Relaxed structures: TlCl

Shear strain was applied to TlCl between [110] and [001]. The strain is the decrease of the right angle between them, in hundredths of a radian. Only the atoms relaxed in the strained cells.

TlCl (Fm-3m), +0.75% shear strain between [110] and [001], relaxed in PBE (VASP):
{"group": "C2/m", "cell": {"a": 7.96, "b": 4.612, "c": 4.612, "beta": 124.98}, "sites": [["Cl", "2d", 0, 0.5, 0.5], ["Tl", "2a", 0, 0, 0]]}

TlCl (Fm-3m), +1.5% shear strain between [110] and [001], relaxed in PBE (VASP):
{"group": "C2/m", "cell": {"a": 7.931, "b": 4.612, "c": 4.612, "beta": 124.69}, "sites": [["Cl", "2d", 0, 0.5, 0.5], ["Tl", "2a", 0, 0, 0]]}

TlCl (Fm-3m), +2.25% shear strain between [110] and [001], relaxed in PBE (VASP):
{"group": "C2/m", "cell": {"a": 7.903, "b": 4.612, "c": 4.612, "beta": 124.4}, "sites": [["Cl", "2d", 0, 0.5, 0.5], ["Tl", "2a", 0, 0, 0]]}
